Relaxed structures: MgZnNBr

Hydrostatic pressure was applied to MgZnNBr. The atoms and the lattice relaxed at each pressure.

MgZnNBr (R3m), unstable to distortion according to a learned potential, relaxed in r2SCAN+D3(BJ) (VASP):
{"group": "R3m", "cell": {"a": 3.342, "c": 18.282}, "sites": [["Br", "3a", 0, 0, 0.7564], ["Mg", "3a", 0, 0, 0.5268], ["N", "3a", 0, 0, 0.2529], ["Zn", "3a", 0, 0, 0.9639]]}

MgZnNBr (R3m), unstable to distortion according to a learned potential, relaxed in RPBE+D3 (VASP):
{"group": "R3m", "cell": {"a": 3.402, "c": 18.805}, "sites": [["Br", "3a", 0, 0, 0.7602], ["Mg", "3a", 0, 0, 0.5255], ["N", "3a", 0, 0, 0.253], ["Zn", "3a", 0, 0, 0.9613]]}

MgZnNBr (R3m), unstable to distortion according to a learned potential, relaxed in r2SCAN+rVV10 (VASP):
{"group": "R3m", "cell": {"a": 3.35, "c": 18.352}, "sites": [["Br", "3a", 0, 0, 0.7566], ["Mg", "3a", 0, 0, 0.5267], ["N", "3a", 0, 0, 0.253], ["Zn", "3a", 0, 0, 0.9637]]}

MgZnNBr (R3m), unstable to distortion according to a learned potential, relaxed in LDA (CP2K):
{"group": "R3m", "cell": {"a": 3.328, "c": 18.111}, "sites": [["Br", "3a", 0, 0, 0.2469], ["Mg", "3a", 0, 0, 0.4731], ["N", "3a", 0, 0, 0.7457], ["Zn", "3a", 0, 0, 0.0343]]}

MgZnNBr (R3m), at 0.5 GPa, relaxed in r2SCAN+D3(BJ) (VASP):
{"group": "R3m", "cell": {"a": 3.337, "c": 18.224}, "sites": [["Br", "3a", 0, 0, 0.7561], ["Mg", "3a", 0, 0, 0.5268], ["N", "3a", 0, 0, 0.2529], ["Zn", "3a", 0, 0, 0.9642]]}

MgZnNBr (R3m), at 0.5 GPa, relaxed in PBE+D3(BJ) (Quantum ESPRESSO):
{"group": "R3m", "cell": {"a": 3.346, "c": 18.223}, "sites": [["Br", "3a", 0, 0, 0.2445], ["Mg", "3a", 0, 0, 0.4733], ["N", "3a", 0, 0, 0.7472], ["Zn", "3a", 0, 0, 0.035]]}

MgZnNBr (R3m), at 0.5 GPa, relaxed in RPBE+D3 (VASP):
{"group": "R3m", "cell": {"a": 3.395, "c": 18.682}, "sites": [["Br", "3a", 0, 0, 0.2405], ["Mg", "3a", 0, 0, 0.4744], ["N", "3a", 0, 0, 0.7471], ["Zn", "3a", 0, 0, 0.038]]}

MgZnNBr (R3m), at 0.5 GPa, relaxed in r2SCAN+rVV10 (VASP):
{"group": "R3m", "cell": {"a": 3.344, "c": 18.291}, "sites": [["Br", "3a", 0, 0, 0.7562], ["Mg", "3a", 0, 0, 0.5268], ["N", "3a", 0, 0, 0.2529], ["Zn", "3a", 0, 0, 0.964]]}

MgZnNBr (R3m), at 0.5 GPa, relaxed in LDA (CP2K):
{"group": "R3m", "cell": {"a": 3.323, "c": 18.062}, "sites": [["Br", "3a", 0, 0, 0.2471], ["Mg", "3a", 0, 0, 0.473], ["N", "3a", 0, 0, 0.7458], ["Zn", "3a", 0, 0, 0.0341]]}

MgZnNBr (R3m), at 1 GPa, relaxed in r2SCAN+D3(BJ) (VASP):
{"group": "R3m", "cell": {"a": 3.332, "c": 18.17}, "sites": [["Br", "3a", 0, 0, 0.7558], ["Mg", "3a", 0, 0, 0.5269], ["N", "3a", 0, 0, 0.2528], ["Zn", "3a", 0, 0, 0.9645]]}

MgZnNBr (R3m), at 1 GPa, relaxed in PBE+D3(BJ) (Quantum ESPRESSO):
{"group": "R3m", "cell": {"a": 3.34, "c": 18.167}, "sites": [["Br", "3a", 0, 0, 0.7552], ["Mg", "3a", 0, 0, 0.5267], ["N", "3a", 0, 0, 0.2528], ["Zn", "3a", 0, 0, 0.9653]]}

MgZnNBr (R3m), at 1 GPa, relaxed in RPBE+D3 (VASP):
{"group": "R3m", "cell": {"a": 3.389, "c": 18.566}, "sites": [["Br", "3a", 0, 0, 0.7587], ["Mg", "3a", 0, 0, 0.5258], ["N", "3a", 0, 0, 0.2528], ["Zn", "3a", 0, 0, 0.9627]]}

MgZnNBr (R3m), at 1 GPa, relaxed in r2SCAN+rVV10 (VASP):
{"group": "R3m", "cell": {"a": 3.339, "c": 18.226}, "sites": [["Br", "3a", 0, 0, 0.7559], ["Mg", "3a", 0, 0, 0.5269], ["N", "3a", 0, 0, 0.2529], ["Zn", "3a", 0, 0, 0.9644]]}

MgZnNBr (R3m), at 1 GPa, relaxed in LDA (CP2K):
{"group": "R3m", "cell": {"a": 3.318, "c": 18.015}, "sites": [["Br", "3a", 0, 0, 0.7527], ["Mg", "3a", 0, 0, 0.527], ["N", "3a", 0, 0, 0.2542], ["Zn", "3a", 0, 0, 0.9662]]}

MgZnNBr (R3m), at 1.5 GPa, relaxed in r2SCAN+D3(BJ) (VASP):
{"group": "R3m", "cell": {"a": 3.327, "c": 18.117}, "sites": [["Br", "3a", 0, 0, 0.7556], ["Mg", "3a", 0, 0, 0.5269], ["N", "3a", 0, 0, 0.2528], ["Zn", "3a", 0, 0, 0.9647]]}

MgZnNBr (R3m), at 1.5 GPa, relaxed in PBE+D3(BJ) (Quantum ESPRESSO):
{"group": "R3m", "cell": {"a": 3.335, "c": 18.113}, "sites": [["Br", "3a", 0, 0, 0.2451], ["Mg", "3a", 0, 0, 0.4732], ["N", "3a", 0, 0, 0.7473], ["Zn", "3a", 0, 0, 0.0345]]}

MgZnNBr (R3m), at 1.5 GPa, relaxed in RPBE+D3 (VASP):
{"group": "R3m", "cell": {"a": 3.382, "c": 18.468}, "sites": [["Br", "3a", 0, 0, 0.7581], ["Mg", "3a", 0, 0, 0.5259], ["N", "3a", 0, 0, 0.2528], ["Zn", "3a", 0, 0, 0.9632]]}

MgZnNBr (R3m), at 1.5 GPa, relaxed in r2SCAN+rVV10 (VASP):
{"group": "R3m", "cell": {"a": 3.334, "c": 18.168}, "sites": [["Br", "3a", 0, 0, 0.7555], ["Mg", "3a", 0, 0, 0.5269], ["N", "3a", 0, 0, 0.2528], ["Zn", "3a", 0, 0, 0.9648]]}

MgZnNBr (R3m), at 1.5 GPa, relaxed in LDA (CP2K):
{"group": "R3m", "cell": {"a": 3.313, "c": 17.973}, "sites": [["Br", "3a", 0, 0, 0.7525], ["Mg", "3a", 0, 0, 0.527], ["N", "3a", 0, 0, 0.2541], ["Zn", "3a", 0, 0, 0.9663]]}
